Computed properties of Cs2NaF3 (P-3m1)

This crystal was modelled from K2NaCl3 (P-3m1) by replacing K by Cs, then replacing Cl by F.

Method
PBEsol: plane-wave DFT (VASP), gave the structure
HSE06@PBE: hybrid DFT (GPAW), at the PBEsol geometry
PET-MAD-S 1.6: machine-learned potential, relaxed for itself

Computing times, on virtual CPUs of a shared server
Method | k-points | One run
PBEsol (VASP) | 8×8×3 | not given
HSE06@PBE (GPAW) | 4×4×2 | 56 s on 2 CPUs
PET-MAD-S 1.6 | n/a | under 1 s on 1 CPU
One run is the wall time to compute the 6-atom cell from scratch, at fixed geometry with those k-points, plus any analysis of its bands, orbitals and charges, which differs between methods.

A machine-learned potential finds that this structure, once disturbed, distorts and gains at least 16 meV per atom.

Structure
Trigonal, P-3m1 (No. 164), with a = 3.877 Å, c = 9.818 Å
Na 1a (0, 0, 0)
F 2d (1/3, 2/3, 0.121), 1b (0, 0, 1/2)
Cs 2d (2/3, 1/3, 0.310)

Cs has 6 F at 2.91 Å; Na has 6 F at 2.53 Å.

Properties
Band gap (eV): PBEsol gives 5.45, HSE06@PBE gives 7.64
Formation energy (eV/atom): PBEsol gives −2.600, PET-MAD-S 1.6 gives −2.805
Volume per atom (Å³): PBEsol gives 21.30, PET-MAD-S 1.6 gives 21.56
Mean static permittivity: PBEsol gives 11.4
Bulk modulus (GPa): PBEsol gives 29
Harmonic-mean electron mass (m_e): PBEsol gives 0.421
Mean electronic permittivity: PBEsol gives 2.38
Shear modulus (GPa): PBEsol gives 10
Highest TO phonon at Γ (cm⁻¹): PBEsol gives 283, PET-MAD-S 1.6 gives 288

In PBEsol the gap is indirect; the valence edge is mainly F p; the conduction edge is mainly Cs s, Na s and F s.

Stability
At 0 K, PBEsol finds no imaginary vibration at the zone centre, though PET-MAD-S 1.6 finds almost no stiffness against one strain.